Relaxed structures: CaFeNiSi2

One point defect at a time was put into CaFeNiSi2: Si vacancy; Si-on-Fe antisite. The perfect cell has 45 atoms. Its lattice was held, and the atoms relaxed.

A neutral Si vacancy in CaFeNiSi2 (I-4m2), 45-atom cell, spin-polarized, relaxed in r2SCAN:
{"group": "Imm2", "cell": {"a": 11.652, "b": 11.652, "c": 9.926}, "sites": [["Ca", "2b", 0, 0.5, 0.6721], ["Ca", "4c", 0.1665, 0, 0.164], ["Ca", "4d", 0, 0.1634, 0.6688], ["Ca", "8e", 0.1607, 0.3368, 0.1653], ["Fe", "2a", 0, 0, 0.9161], ["Fe", "4c", 0.1352, 0.5, 0.4103], ["Fe", "4d", 0, 0.3306, 0.9141], ["Fe", "8e", 0.1655, 0.1656, 0.4175], ["Ni", "2a", 0, 0, 0.4171], ["Ni", "4c", 0.1722, 0.5, 0.9111], ["Ni", "4d", 0, 0.3318, 0.424], ["Ni", "8e", 0.1692, 0.1656, 0.9184], ["Si", "2b", 0, 0.5, 0.0163], ["Si", "4c", 0.1662, 0, 0.5424], ["Si", "4c", 0.1742, 0, 0.7977], ["Si", "4d", 0, 0.1672, 0.0384], ["Si", "4d", 0, 0.1679, 0.2952], ["Si", "8e", 0.1667, 0.3293, 0.5429], ["Si", "8e", 0.1678, 0.3306, 0.7934]]}

A neutral Si vacancy in CaFeNiSi2 (I-4m2), 45-atom cell, spin-polarized, relaxed in PBEsol:
{"group": "Imm2", "cell": {"a": 11.58, "b": 11.58, "c": 9.869}, "sites": [["Ca", "2b", 0, 0.5, 0.6685], ["Ca", "4c", 0.1657, 0, 0.1662], ["Ca", "4d", 0, 0.1653, 0.6668], ["Ca", "8e", 0.162, 0.3364, 0.1684], ["Fe", "2a", 0, 0, 0.9171], ["Fe", "4c", 0.1546, 0.5, 0.4158], ["Fe", "4d", 0, 0.332, 0.9138], ["Fe", "8e", 0.1681, 0.166, 0.4167], ["Ni", "2a", 0, 0, 0.4178], ["Ni", "4c", 0.1686, 0.5, 0.9123], ["Ni", "4d", 0, 0.3373, 0.4203], ["Ni", "8e", 0.1675, 0.1671, 0.9173], ["Si", "2b", 0, 0.5, 0.0228], ["Si", "4c", 0.1674, 0, 0.5382], ["Si", "4c", 0.1692, 0, 0.799], ["Si", "4d", 0, 0.1663, 0.0368], ["Si", "4d", 0, 0.1692, 0.3008], ["Si", "8e", 0.1666, 0.3309, 0.5379], ["Si", "8e", 0.1671, 0.3322, 0.794]]}

A neutral Si vacancy in CaFeNiSi2 (I-4m2), 45-atom cell, spin-polarized, relaxed in r2SCAN+rVV10:
{"group": "Imm2", "cell": {"a": 11.623, "b": 11.623, "c": 9.891}, "sites": [["Ca", "2b", 0, 0.5, 0.6721], ["Ca", "4c", 0.1667, 0, 0.1638], ["Ca", "4d", 0, 0.1635, 0.669], ["Ca", "8e", 0.1608, 0.3366, 0.1655], ["Fe", "2a", 0, 0, 0.9159], ["Fe", "4c", 0.1345, 0.5, 0.4095], ["Fe", "4d", 0, 0.3311, 0.9143], ["Fe", "8e", 0.1656, 0.1654, 0.4174], ["Ni", "2a", 0, 0, 0.4173], ["Ni", "4c", 0.1717, 0.5, 0.9116], ["Ni", "4d", 0, 0.3317, 0.4234], ["Ni", "8e", 0.1692, 0.166, 0.9183], ["Si", "2b", 0, 0.5, 0.0189], ["Si", "4c", 0.1663, 0, 0.5428], ["Si", "4c", 0.1744, 0, 0.7977], ["Si", "4d", 0, 0.1672, 0.0383], ["Si", "4d", 0, 0.1676, 0.2948], ["Si", "8e", 0.1667, 0.3295, 0.5429], ["Si", "8e", 0.1677, 0.3309, 0.7932]]}

A neutral Si-on-Fe antisite in CaFeNiSi2 (I-4m2), 45-atom cell, relaxed in r2SCAN:
{"group": "I-4m2", "cell": {"a": 11.652, "c": 9.926}, "sites": [["Ca", "2d", 0, 0.5, 0.75], ["Ca", "8h", 0.1674, 0.3326, 0.25], ["Ca", "8i", 0, 0.1672, 0.7495], ["Fe", "8g", 0.1654, 0.1654, 0.5], ["Fe", "8i", 0, 0.3347, 0.9983], ["Ni", "2b", 0, 0, 0.5], ["Ni", "8g", 0.1656, 0.1656, 0], ["Ni", "8i", 0, 0.3327, 0.4993], ["Si", "2a", 0, 0, 0], ["Si", "4f", 0, 0.5, 0.1186], ["Si", "8i", 0, 0.1655, 0.3807], ["Si", "8i", 0, 0.1759, 0.1249], ["Si", "16j", 0.1674, 0.3324, 0.8826]]}

A neutral Si-on-Fe antisite in CaFeNiSi2 (I-4m2), 45-atom cell, relaxed in PBEsol:
{"group": "I-4m2", "cell": {"a": 11.58, "c": 9.869}, "sites": [["Ca", "2d", 0, 0.5, 0.75], ["Ca", "8h", 0.1673, 0.3327, 0.25], ["Ca", "8i", 0, 0.1668, 0.7497], ["Fe", "8g", 0.1654, 0.8346, 0.5], ["Fe", "8i", 0, 0.335, 0.9978], ["Ni", "2b", 0, 0, 0.5], ["Ni", "8g", 0.1655, 0.1655, 0], ["Ni", "8i", 0, 0.3328, 0.4997], ["Si", "2a", 0, 0, 0], ["Si", "4f", 0, 0.5, 0.1204], ["Si", "8i", 0, 0.1658, 0.3794], ["Si", "8i", 0, 0.1764, 0.1263], ["Si", "16j", 0.1674, 0.3323, 0.8805]]}

A neutral Si-on-Fe antisite in CaFeNiSi2 (I-4m2), 45-atom cell, relaxed in r2SCAN+rVV10:
{"group": "I-4m2", "cell": {"a": 11.623, "c": 9.891}, "sites": [["Ca", "2d", 0, 0.5, 0.75], ["Ca", "8h", 0.1673, 0.3327, 0.25], ["Ca", "8i", 0, 0.1671, 0.7495], ["Fe", "8g", 0.1654, 0.1654, 0.5], ["Fe", "8i", 0, 0.3347, 0.9983], ["Ni", "2b", 0, 0, 0.5], ["Ni", "8g", 0.1655, 0.1655, 0], ["Ni", "8i", 0, 0.3327, 0.4994], ["Si", "2a", 0, 0, 0], ["Si", "4f", 0, 0.5, 0.1191], ["Si", "8i", 0, 0.1656, 0.3803], ["Si", "8i", 0, 0.1759, 0.1253], ["Si", "16j", 0.1673, 0.3324, 0.882]]}
